Computed properties of BaRu2O6 (P-31m)

The starting structure is a calculated one from the Open Quantum Materials Database.

How was it computed?
Our DFT code relaxed the cell in r2SCAN, with our DFT code's soft PAW datasets, plane waves to 500 eV, Gaussian smearing of 0.1 eV. A copy was also relaxed with the hybrid HSE06 (our DFT code), PBEsol (our DFT code) and the machine-learned potential MACE-MPA-0.

Computing times, on virtual CPUs of a shared AMD EPYC server
Method | k-points | One run
r2SCAN (our DFT code) | 7×7×6 | 62 s on 1 CPU
r2SCAN (VASP) | 7×7×6 | not given
PBEsol (our DFT code) | 7×7×6 | 27 s on 1 CPU
revTPSS (VASP) | 7×7×6 | not given
HSE06 (our DFT code) | 7×7×6 | 2.2 min on 4 CPUs
MACE-MPA-0 | n/a | under 1 s on 1 CPU
PBEsol+DMFT (w2dynamics) | 8×8×6 | not given
One run is the wall time to compute the 9-atom cell from scratch, at fixed geometry with those k-points, plus any analysis of its bands, orbitals and charges, which differs between methods. DMFT's k-points and times are for primitive cells, which can have fewer atoms, and one run covers its bands and all the iterations of its loop.

HSE06 tends to make a metal's bands too wide and its moments too large, so a GGA is often nearer to measurement. The density of states is a broadened average over interpolated bands, and can be 20% or more from the value at the Fermi level itself. A review of the runs doubts the density of states, as the average over energy may be far from the value at the Fermi level itself, and can even change the other way.

What does the calculation predict?
Property | r2SCAN | HSE06 | PBEsol | MACE-MPA-0
Formation energy (eV/atom) | −1.586 | −1.301 | −1.524 | −1.609
Volume per atom (Å³) | 14.78 | 14.64 | 14.53 | 15.65
Bulk modulus (GPa) | 98 | n/a | 97 | 83
Density of states at E_F (states/eV per atom) | 0.59 | 0.36 | 0.56 | n/a
Shear modulus (GPa) | 33 | n/a | 33 | 27
Debye temperature from elasticity (K) | 338 | n/a | 337 | 309
Highest phonon at Γ (cm⁻¹) | n/a | n/a | 658 | 560

It has no band gap in r2SCAN, and the states at the Fermi level are mainly Ru d and O p. It has none in HSE06 either. Dynamical mean-field theory (PBEsol+DMFT in w2dynamics; U = 4.8 eV and J = 0.62 eV on Ru d; a static U of 8 eV on O p) describes the paramagnet at 600 K. Such results depend on U and J, and some true Mott insulators stay metals. The paramagnet is a metal whose quasiparticles are damped, so its mass enhancement is rough. It has a mass enhancement of 1.8 and unscreened d moments of up to 0.7 μB.

What is known of its stability?
At 0 K, PBEsol finds no imaginary vibration at the zone centre, though HSE06 finds it unstable, with imaginary vibration at the zone centre (down to 210i cm⁻¹).

Where are the atoms?
The crystal is trigonal, P-31m (No. 162), with a = 5.294 Å, c = 5.480 Å. Its sites are O 6k (0, 0.3920, 0.312); Ru 2d (1/3, 2/3, 1/2); Ba 1a (0, 0, 0).